Relaxed structures: ZnIn2SnAs4

In ZnIn2SnAs4, every In atom was replaced by Al, Ga or Tl. Each began in the structure of ZnIn2SnAs4, and the atoms and the lattice relaxed within its symmetry.

ZnIn2SnAs4 (I-42m), relaxed in vdW-DF3-opt1 (Quantum ESPRESSO):
{"group": "I-42m", "cell": {"a": 5.952, "c": 11.963}, "sites": [["As", "8i", 0.2378, 0.2378, 0.8809], ["In", "4d", 0, 0.5, 0.25], ["Sn", "2b", 0, 0, 0.5], ["Zn", "2a", 0, 0, 0]]}

ZnAl2SnAs4 (I-42m), relaxed in PBEsol (our DFT code):
{"group": "I-42m", "cell": {"a": 5.761, "c": 11.514}, "sites": [["Al", "4d", 0, 0.5, 0.25], ["As", "8i", 0.2372, 0.2372, 0.8704], ["Sn", "2b", 0, 0, 0.5], ["Zn", "2a", 0, 0, 0]]}

ZnAl2SnAs4 (I-42m), relaxed in vdW-DF3-opt1 (Quantum ESPRESSO):
{"group": "I-42m", "cell": {"a": 5.757, "c": 11.502}, "sites": [["Al", "4d", 0, 0.5, 0.25], ["As", "8i", 0.2372, 0.2372, 0.8707], ["Sn", "2b", 0, 0, 0.5], ["Zn", "2a", 0, 0, 0]]}

ZnAl2SnAs4 (I-42m), relaxed in LDA (GPAW):
{"group": "I-42m", "cell": {"a": 5.711, "c": 11.409}, "sites": [["Al", "4d", 0, 0.5, 0.25], ["As", "8i", 0.2366, 0.2366, 0.8708], ["Sn", "2b", 0, 0, 0.5], ["Zn", "2a", 0, 0, 0]]}

ZnAl2SnAs4 (I-42m), relaxed in HSE06 (our DFT code):
{"group": "I-42m", "cell": {"a": 5.783, "c": 11.56}, "sites": [["Al", "4d", 0, 0.5, 0.25], ["As", "8i", 0.24, 0.24, 0.8698], ["Sn", "2b", 0, 0, 0.5], ["Zn", "2a", 0, 0, 0]]}

ZnGa2SnAs4 (I-42m), relaxed in vdW-DF3-opt1 (Quantum ESPRESSO):
{"group": "I-42m", "cell": {"a": 5.738, "c": 11.522}, "sites": [["As", "8i", 0.2365, 0.2365, 0.8709], ["Ga", "4d", 0, 0.5, 0.25], ["Sn", "2b", 0, 0, 0.5], ["Zn", "2a", 0, 0, 0]]}

ZnGa2SnAs4 (I-42m), relaxed in LDA (GPAW):
{"group": "I-42m", "cell": {"a": 5.702, "c": 11.445}, "sites": [["As", "8i", 0.236, 0.236, 0.8715], ["Ga", "4d", 0, 0.5, 0.25], ["Sn", "2b", 0, 0, 0.5], ["Zn", "2a", 0, 0, 0]]}

ZnGa2SnAs4 (I-42m), relaxed in HSE06 (our DFT code):
{"group": "I-42m", "cell": {"a": 5.779, "c": 11.598}, "sites": [["As", "8i", 0.2394, 0.2394, 0.8705], ["Ga", "4d", 0, 0.5, 0.25], ["Sn", "2b", 0, 0, 0.5], ["Zn", "2a", 0, 0, 0]]}

ZnTl2SnAs4 (I-42m), relaxed in vdW-DF3-opt1 (Quantum ESPRESSO):
{"group": "I-42m", "cell": {"a": 6.013, "c": 12.163}, "sites": [["As", "8i", 0.2378, 0.2378, 0.8845], ["Sn", "2b", 0, 0, 0.5], ["Tl", "4d", 0, 0.5, 0.25], ["Zn", "2a", 0, 0, 0]]}

ZnTl2SnAs4 (I-42m), relaxed in LDA (GPAW):
{"group": "I-42m", "cell": {"a": 5.949, "c": 12.001}, "sites": [["As", "8i", 0.2373, 0.2373, 0.8839], ["Sn", "2b", 0, 0, 0.5], ["Tl", "4d", 0, 0.5, 0.25], ["Zn", "2a", 0, 0, 0]]}

ZnTl2SnAs4 (I-42m), held on the lattice of ZnIn2SnAs4, relaxed in r2SCAN (our DFT code):
{"group": "I-42m", "cell": {"a": 5.984, "c": 12.01}, "sites": [["As", "8i", 0.2386, 0.2386, 0.8842], ["Sn", "2b", 0, 0, 0.5], ["Tl", "4d", 0, 0.5, 0.25], ["Zn", "2a", 0, 0, 0]]}

ZnTl2SnAs4 (I-42m), held on the lattice of ZnIn2SnAs4, relaxed in PBEsol (our DFT code):
{"group": "I-42m", "cell": {"a": 5.96, "c": 11.975}, "sites": [["As", "8i", 0.2375, 0.2375, 0.8841], ["Sn", "2b", 0, 0, 0.5], ["Tl", "4d", 0, 0.5, 0.25], ["Zn", "2a", 0, 0, 0]]}

ZnTl2SnAs4 (I-42m), held on the lattice of ZnIn2SnAs4, relaxed in vdW-DF3-opt1 (Quantum ESPRESSO):
{"group": "I-42m", "cell": {"a": 5.952, "c": 11.963}, "sites": [["As", "8i", 0.2373, 0.2373, 0.8846], ["Sn", "2b", 0, 0, 0.5], ["Tl", "4d", 0, 0.5, 0.25], ["Zn", "2a", 0, 0, 0]]}

ZnTl2SnAs4 (I-42m), held on the lattice of ZnIn2SnAs4, relaxed in LDA (GPAW):
{"group": "I-42m", "cell": {"a": 5.894, "c": 11.842}, "sites": [["As", "8i", 0.2368, 0.2368, 0.8839], ["Sn", "2b", 0, 0, 0.5], ["Tl", "4d", 0, 0.5, 0.25], ["Zn", "2a", 0, 0, 0]]}

ZnTl2SnAs4 (I-42m), held on the lattice of ZnIn2SnAs4, relaxed in HSE06 (VASP):
{"group": "I-42m", "cell": {"a": 5.99, "c": 12.007}, "sites": [["As", "8i", 0.2405, 0.2405, 0.8833], ["Sn", "2b", 0, 0, 0.5], ["Tl", "4d", 0, 0.5, 0.25], ["Zn", "2a", 0, 0, 0]]}
